Relaxed structures: MnFeCo2

Biaxial strain was applied to MnFeCo2 in the (010) plane. Positive strain is tensile. Indices refer to the conventional cell of the ordered crystal (P2/m). The atoms and the rest of the lattice relaxed, so that the only stress is the imposed one.

MnFeCo2 (P2/m), spin-polarized, relaxed in PBEsol (VASP):
{"group": "P2/m", "cell": {"a": 2.429, "b": 3.949, "c": 4.614, "beta": 99.15}, "sites": [["Co", "2n", 0.2565, 0.5, 0.7489], ["Fe", "1g", 0.5, 0, 0.5], ["Mn", "1a", 0, 0, 0]]}

MnFeCo2 (P2/m), -1.2% biaxial strain in the (010) plane, spin-polarized, relaxed in PBEsol (VASP):
{"group": "P2/m", "cell": {"a": 2.4, "b": 3.983, "c": 4.559, "beta": 99.15}, "sites": [["Co", "2n", 0.2554, 0.5, 0.7492], ["Fe", "1g", 0.5, 0, 0.5], ["Mn", "1a", 0, 0, 0]]}

MnFeCo2 (P2/m), +1.2% biaxial strain in the (010) plane, spin-polarized, relaxed in PBEsol (VASP):
{"group": "P2/m", "cell": {"a": 2.458, "b": 3.915, "c": 4.67, "beta": 99.15}, "sites": [["Co", "2n", 0.2577, 0.5, 0.7486], ["Fe", "1g", 0.5, 0, 0.5], ["Mn", "1a", 0, 0, 0]]}

MnFeCo2 (P2/m), +2.4% biaxial strain in the (010) plane, spin-polarized, relaxed in PBEsol (VASP):
{"group": "P2/m", "cell": {"a": 2.487, "b": 3.88, "c": 4.725, "beta": 99.15}, "sites": [["Co", "2n", 0.259, 0.5, 0.7482], ["Fe", "1g", 0.5, 0, 0.5], ["Mn", "1a", 0, 0, 0]]}

MnFeCo2 (P2/m), +2.4% biaxial strain in the (010) plane, other dimensions held, spin-polarized, relaxed in PBEsol (VASP):
{"group": "P2/m", "cell": {"a": 2.487, "b": 3.949, "c": 4.725, "beta": 99.15}, "sites": [["Co", "2n", 0.2592, 0.5, 0.7483], ["Fe", "1g", 0.5, 0, 0.5], ["Mn", "1a", 0, 0, 0]]}
